Crystal record: Sc2Zn3Si (Fmmm)

The starting structure is a calculated one from the Alexandria database (agm005859207).

Method
The geometry is from r2SCAN (our DFT code, 500 eV cutoff) under symmetry constraints. Values from the hybrid HSE06 (our DFT code), PBEsol (our DFT code) and the machine-learned potential PET-MAD-S 1.6 follow a separate relaxation.

Computing times, on virtual CPUs of a shared AMD EPYC server
Method | k-points | One run
r2SCAN (our DFT code) | 6×6×6 | 77 s on 1 CPU
r2SCAN (VASP) | 6×6×6 | not given
PBEsol (our DFT code) | 6×6×6 | 51 s on 1 CPU
r2SCAN (our DFT code, second run) | 6×6×6 | 40 s on 1 CPU
HSE06 (our DFT code) | 6×6×6 | 45 s on 8 CPUs
PET-MAD-S 1.6 | n/a | under 1 s on 1 CPU
One run is the wall time to compute the 12-atom cell from scratch, at fixed geometry with those k-points, plus any analysis of its bands, orbitals and charges, which differs between methods.

HSE06 tends to make a metal's bands too wide and its moments too large, so a GGA is often nearer to measurement. The density of states is a broadened average over interpolated bands, and can be 20% or more from the value at the Fermi level itself.

Structure
{"space_group": "Fmmm (No. 69)", "abc_angstrom": [6.511, 8.449, 14.612], "angles": [90, 90, 90], "sites": [["Si", "8i", 0, 0, 0.3336], ["Sc", "8f", 0.25, 0.25, 0.25], ["Sc", "8g", 0.2475, 0, 0], ["Zn", "8i", 0, 0, 0.1668], ["Zn", "16m", 0, 0.2519, 0.0832]]}

Properties
Property | r2SCAN | HSE06 | PBEsol | PET-MAD-S 1.6
Formation energy (eV/atom) | −0.519 | −0.483 | −0.510 | −0.533
Volume per atom (Å³) | 16.75 | 17.05 | 16.33 | 16.78
Density of states within 0.4 eV of E_F (states/eV per atom) | 0.51 | 0.44 | 0.55 | n/a

It has no band gap in r2SCAN, and the states at the Fermi level are mainly Sc d. It has none in HSE06 either.

Stability
At 0 K, PBEsol finds it unstable, with imaginary vibration at the zone centre (down to 40i cm⁻¹).